Crystal record: AlGaSe3 (Pmm2)

AlGaSe3 was modelled from Ga2Se3 (Imm2) by making a 1 + 1 superlattice of Ga and Al (001) planes.

How was it computed?
We optimised the atoms and lattice with plane-wave HSE06 in our DFT code, keeping the symmetry. For comparison we relaxed it with r2SCAN (our DFT code) and the machine-learned potential PET-MAD-S 1.6.

Computing times, on virtual CPUs of a shared Intel Xeon server
Method | k-points | One run
HSE06 (our DFT code) | 7×5×2 | 85 s on 4 CPUs
r2SCAN (our DFT code) | 7×5×2 | 2.2 min on 1 CPU
TASK (VASP) | 7×5×2 | not given
r2SCAN+D4 (our DFT code) | 7×5×2 | 72 s on 1 CPU
B3PW91 (VASP) | 4×3×1 | not given
PET-MAD-S 1.6 | n/a | under 1 s on 1 CPU
One run is the wall time to compute the 10-atom cell from scratch, at fixed geometry with those k-points, plus any analysis of its bands, orbitals and charges, which differs between methods.

Where are the atoms?
The crystal is orthorhombic (Pmm2). Its primitive cell in POSCAR format:
AlGaSe3
1.0
0 3.8583 0
0 0 5.6668
11.6934 0 0
Al Ga Se
2 2 6
Direct
0 0.9994 0.8403
0 0.9994 0.1597
0.5 0.498 0.3397
0.5 0.498 0.6603
0 0.2412 0
0.5 0.745 0.5
0 0.2288 0.6644
0.5 0.7356 0.164
0 0.2288 0.3356
0.5 0.7356 0.836

Al has 4 Se at 2.32 to 2.44 Å; Ga has 4 Se at 2.34 to 2.46 Å.

What is known of its stability?
At 0 K, PBEsol in our DFT code finds no imaginary vibration at the zone centre.

What does the calculation predict?
Property | HSE06 | r2SCAN | PET-MAD-S 1.6
Band gap (eV) | 1.87 | 1.39 | n/a
Formation energy (eV/atom) | −0.838 | −0.849 | −0.853
Volume per atom (Å³) | 25.57 | 25.34 | 25.30
Bulk modulus (GPa) | n/a | n/a | 33
Harmonic-mean electron mass (m_e) | n/a | 0.221 | n/a
Harmonic-mean hole mass (m_e) | n/a | 0.83 | n/a

In HSE06 the gap is direct in this ordered cell. Local-orbital LDA in the program GPAW disagrees on the band gap, giving 0.66 eV. WC in the program ABINIT disagrees on the band gap, giving 0.80 eV.